Relaxed structures: MgSiO3

Superlattices of MgSiO3 and MgGeO3 were built with (001) interfaces. Each has n planes of Si and then n of Ge, and n was varied. Each stands free: its atoms and lattice relaxed, so the two kinds of layer share one in-plane lattice. The two pure crystals are given unstrained, in the same structure.

Mg2SiGeO6 (C2/m), 1 + 1 superlattice, relaxed in r2SCAN (VASP):
{"group": "C2/m", "cell": {"a": 9.21, "b": 2.748, "c": 6.796, "beta": 91.41}, "sites": [["Ge", "2a", 0, 0, 0], ["Mg", "4i", 0.2402, 0.5, 0.7409], ["O", "4i", 0.0783, 0, 0.7416], ["O", "4i", 0.1242, 0.5, 0.4447], ["O", "4i", 0.1339, 0.5, 0.062], ["Si", "2c", 0, 0, 0.5]]}

Mg2SiGeO6 (C2/m), 1 + 1 superlattice, relaxed in PBEsol (VASP):
{"group": "C2/m", "cell": {"a": 9.237, "b": 2.757, "c": 6.809, "beta": 91.2}, "sites": [["Ge", "2a", 0, 0, 0], ["Mg", "4i", 0.24, 0.5, 0.7415], ["O", "4i", 0.0782, 0, 0.7413], ["O", "4i", 0.1246, 0.5, 0.4442], ["O", "4i", 0.1345, 0.5, 0.0603], ["Si", "2c", 0, 0, 0.5]]}

Mg2SiGeO6 (Amm2), 2 + 2 superlattice, relaxed in PBEsol (VASP):
{"group": "Amm2", "cell": {"a": 13.615, "b": 2.756, "c": 9.237}, "sites": [["Ge", "4c", 0.3717, 0, 0.995], ["Mg", "2a", 0, 0, 0.2675], ["Mg", "2b", 0.5, 0, 0.2523], ["Mg", "4c", 0.2421, 0, 0.7401], ["O", "2a", 0, 0, 0.9328], ["O", "2b", 0.5, 0, 0.9113], ["O", "4c", 0.0949, 0, 0.6311], ["O", "4c", 0.1484, 0, 0.3794], ["O", "4c", 0.2428, 0, 0.0782], ["O", "4c", 0.3404, 0, 0.3614], ["O", "4c", 0.4029, 0, 0.6279], ["Si", "4c", 0.1217, 0, 0.0049]]}

MgGeO3 (Cmcm), relaxed in r2SCAN (VASP):
{"group": "Cmcm", "cell": {"a": 2.81, "b": 9.335, "c": 6.931}, "sites": [["Ge", "4a", 0, 0, 0], ["Mg", "4c", 0, 0.2597, 0.75], ["O", "4c", 0, 0.0837, 0.25], ["O", "8f", 0, 0.3687, 0.0604]]}
